Relaxed structures: Ti3CN2

In Ti3CN2, every Ti atom was replaced by V, Zr or Hf. Each began in the structure of Ti3CN2, and the atoms and the lattice relaxed within its symmetry.

Ti3CN2 (Immm), relaxed in BEEF-vdW (VASP):
{"group": "Immm", "cell": {"a": 3.026, "b": 4.273, "c": 9.104}, "sites": [["C", "2d", 0, 0.5, 0], ["N", "4j", 0, 0.5, 0.334], ["Ti", "2a", 0, 0, 0], ["Ti", "4i", 0, 0, 0.3362]]}

V3CN2 (Immm), relaxed in PBEsol (our DFT code):
{"group": "Immm", "cell": {"a": 2.885, "b": 4.074, "c": 8.734}, "sites": [["C", "2d", 0, 0.5, 0], ["N", "4j", 0, 0.5, 0.3322], ["V", "2a", 0, 0, 0], ["V", "4i", 0, 0, 0.3412]]}

V3CN2 (Immm), relaxed in BEEF-vdW (VASP):
{"group": "Immm", "cell": {"a": 2.924, "b": 4.116, "c": 8.86}, "sites": [["C", "2d", 0, 0.5, 0], ["N", "4j", 0, 0.5, 0.3318], ["V", "2a", 0, 0, 0], ["V", "4i", 0, 0, 0.3435]]}

Zr3CN2 (Immm), relaxed in BEEF-vdW (VASP):
{"group": "Immm", "cell": {"a": 3.283, "b": 4.632, "c": 9.867}, "sites": [["C", "2d", 0, 0.5, 0], ["N", "4j", 0, 0.5, 0.3345], ["Zr", "2a", 0, 0, 0], ["Zr", "4i", 0, 0, 0.3362]]}

Hf3CN2 (Immm), relaxed in BEEF-vdW (VASP):
{"group": "Immm", "cell": {"a": 3.239, "b": 4.568, "c": 9.73}, "sites": [["C", "2d", 0, 0.5, 0], ["Hf", "2a", 0, 0, 0], ["Hf", "4i", 0, 0, 0.3368], ["N", "4j", 0, 0.5, 0.334]]}

Hf3CN2 (Immm), held on the lattice of Ti3CN2, relaxed in r2SCAN (our DFT code):
{"group": "Immm", "cell": {"a": 3.013, "b": 4.255, "c": 9.065}, "sites": [["C", "2d", 0, 0.5, 0], ["Hf", "2a", 0, 0, 0], ["Hf", "4i", 0, 0, 0.3345], ["N", "4j", 0, 0.5, 0.3339]]}

Hf3CN2 (Immm), held on the lattice of Ti3CN2, relaxed in BEEF-vdW (VASP):
{"group": "Immm", "cell": {"a": 3.026, "b": 4.273, "c": 9.104}, "sites": [["C", "2d", 0, 0.5, 0], ["Hf", "2a", 0, 0, 0], ["Hf", "4i", 0, 0, 0.3344], ["N", "4j", 0, 0.5, 0.3338]]}
